Relaxed structures: TaS2

One point defect at a time was put into a sheet of TaS2: S vacancy; Ta vacancy. The perfect cell has 36 atoms. Its lattice was held, and the atoms relaxed.

A neutral S vacancy in a sheet of TaS2, 36-atom cell, relaxed in r2SCAN (VASP):
35
Lattice="0 11.7379 0 -10.1653 -5.869 0 0 0 16.088" pbc="T T F"
S -6.778 -1.995 6.469
S -3.354 -1.938 6.469
S -8.471 0.702 6.501
S -5.116 0.998 6.469
S -1.934 1.116 6.501
S -3.423 3.931 6.469
S 0.001 3.874 6.469
S -1.661 6.867 6.469
S -4.843 6.985 6.501
S -10.096 3.953 6.738
S -6.846 3.953 6.738
S -8.471 6.767 6.738
Ta -0.378 0.218 7.858
Ta -8.471 2.498 7.858
Ta -6.399 6.087 7.858
Ta -8.471 -2.771 8.058
Ta -5.091 -2.685 8.083
Ta -6.557 -0.117 8.083
Ta -3.6 -0.132 8.083
Ta -4.941 2.853 8.058
Ta -1.686 3.183 8.083
Ta -3.177 5.737 8.083
Ta -0.22 5.752 8.083
Ta -1.836 8.722 8.058
S -10.157 -3.937 9.497
S -8.471 -0.932 9.531
S -3.349 1.933 9.531
S -10.149 1.975 9.497
S -6.793 1.975 9.497
S -5.108 4.896 9.497
S -6.785 7.801 9.497
S -3.428 7.802 9.531
S -1.669 10.765 9.497
S -5.083 -0.978 9.819
S -1.694 4.891 9.819

A neutral S vacancy in a sheet of TaS2, 36-atom cell, relaxed in PBEsol (VASP):
35
Lattice="0 11.5316 0 -9.9866 -5.7658 0 0 0 16.088" pbc="T T F"
S -6.65 -1.943 6.453
S -3.315 -1.905 6.453
S -8.322 0.688 6.483
S -5.015 0.965 6.453
S -1.9 1.097 6.483
S -0.007 3.823 6.453
S -3.343 3.861 6.453
S -1.643 6.731 6.453
S -4.757 6.863 6.483
S -9.927 3.878 6.703
S -6.717 3.878 6.703
S -8.322 6.658 6.703
Ta -0.359 0.207 7.877
Ta -8.322 2.469 7.877
Ta -6.299 5.973 7.877
Ta -8.322 -2.726 8.044
Ta -4.857 2.804 8.044
Ta -1.8 8.57 8.044
Ta -5.01 -2.682 8.082
Ta -6.476 -0.086 8.082
Ta -3.494 -0.115 8.082
Ta -1.648 3.084 8.082
Ta -3.164 5.651 8.082
Ta -0.182 5.68 8.082
S -9.97 -3.863 9.529
S -9.978 1.946 9.529
S -6.666 1.946 9.529
S -5.018 4.8 9.529
S -6.674 7.669 9.529
S -1.64 10.566 9.529
S -8.322 -0.912 9.56
S -3.287 1.898 9.56
S -3.371 7.663 9.56
S -4.993 -0.961 9.804
S -1.664 4.805 9.804

A neutral Ta vacancy in a sheet of TaS2, 36-atom cell, relaxed in r2SCAN (VASP):
35
Lattice="0 11.7379 0 -10.1653 -5.869 0 0 0 16.088" pbc="T T F"
S -8.432 -4.868 6.536
S -3.376 -1.949 6.539
S -1.733 1.001 6.536
S -6.789 3.92 6.539
S 0 3.899 6.539
S 0 9.737 6.536
S -6.774 -1.951 6.564
S -8.468 0.972 6.564
S -5.089 0.978 6.564
S -3.392 3.918 6.564
S -5.076 6.847 6.564
S -1.697 6.841 6.564
Ta -8.54 -3.053 8.044
Ta -5.083 -2.934 8.044
Ta -6.777 0 8.044
Ta -3.251 0 8.044
Ta -1.626 2.816 8.044
Ta -5.083 2.934 8.044
Ta -8.54 3.053 8.044
Ta -6.914 5.869 8.044
Ta -3.388 5.869 8.044
Ta 0 5.869 8.044
Ta -1.626 8.922 8.044
S -6.789 -3.92 9.548
S -8.468 -0.972 9.523
S -5.089 -0.978 9.523
S -3.376 1.949 9.548
S -6.774 1.951 9.523
S -5.076 4.891 9.523
S -1.697 4.897 9.523
S -3.392 7.82 9.523
S 0 7.839 9.548
S -1.733 -1.001 9.552
S 0 2.001 9.552
S -8.432 4.868 9.552

A neutral Ta vacancy in a sheet of TaS2, 36-atom cell, relaxed in PBEsol (VASP):
35
Lattice="0 11.5316 0 -9.9866 -5.7658 0 0 0 16.088" pbc="T T F"
S -8.313 -4.799 6.536
S -6.658 -1.92 6.54
S -3.319 -1.916 6.515
S -8.32 0.96 6.54
S -4.995 0.96 6.54
S -1.674 0.966 6.536
S -6.668 3.85 6.515
S -3.328 3.846 6.54
S 0 3.832 6.515
S -4.992 6.725 6.54
S -1.667 6.726 6.54
S 0 9.599 6.536
Ta -8.378 -2.98 8.044
Ta -4.993 -2.883 8.044
Ta -6.658 0 8.044
Ta -3.217 0 8.044
Ta -1.608 2.786 8.044
Ta -4.993 2.883 8.044
Ta -8.378 2.98 8.044
Ta -6.77 5.766 8.044
Ta -3.329 5.766 8.044
Ta 0 5.766 8.044
Ta -1.608 8.746 8.044
S -8.32 -0.96 9.548
S -4.995 -0.96 9.548
S -6.658 1.92 9.548
S -4.992 4.806 9.548
S -1.667 4.806 9.548
S -3.328 7.686 9.548
S -6.668 -3.85 9.573
S -1.674 -0.966 9.551
S -3.319 1.916 9.573
S 0 1.933 9.551
S -8.313 4.799 9.551
S 0 7.7 9.573
